Relaxed structures: Y2O2S

Biaxial strain was applied to Y2O2S in the (11-20) plane. Positive strain is tensile. Indices refer to the conventional cell of the ordered crystal (P-3m1). The atoms and the rest of the lattice relaxed, so that the only stress is the imposed one.

Y2O2S (P-3m1), -1% biaxial strain in the (11-20) plane, relaxed in PBE (Quantum ESPRESSO):
{"group": "C2/m", "cell": {"a": 6.524, "b": 3.836, "c": 6.552, "beta": 90.0}, "sites": [["O", "4i", 0.1683, 0.5, 0.3696], ["S", "2a", 0, 0, 0], ["Y", "4i", 0.1667, 0.5, 0.718]]}

Y2O2S (P-3m1), +1% biaxial strain in the (11-20) plane, relaxed in PBE (Quantum ESPRESSO):
{"group": "C2/m", "cell": {"a": 6.656, "b": 3.775, "c": 6.685, "beta": 90.0}, "sites": [["O", "4i", 0.1652, 0.5, 0.3708], ["S", "2a", 0, 0, 0], ["Y", "4i", 0.1665, 0.5, 0.7168]]}

Y2O2S (P-3m1), +2% biaxial strain in the (11-20) plane, relaxed in PBE (Quantum ESPRESSO):
{"group": "C2/m", "cell": {"a": 6.722, "b": 3.748, "c": 6.751, "beta": 90.0}, "sites": [["O", "4i", 0.1639, 0.5, 0.3713], ["S", "2a", 0, 0, 0], ["Y", "4i", 0.1664, 0.5, 0.7162]]}

Y2O2S (P-3m1), +2% biaxial strain in the (11-20) plane, other dimensions held, relaxed in PBE (Quantum ESPRESSO):
{"group": "C2/m", "cell": {"a": 6.722, "b": 3.805, "c": 6.751, "beta": 90.0}, "sites": [["O", "4i", 0.1652, 0.5, 0.3715], ["S", "2a", 0, 0, 0], ["Y", "4i", 0.1665, 0.5, 0.7155]]}
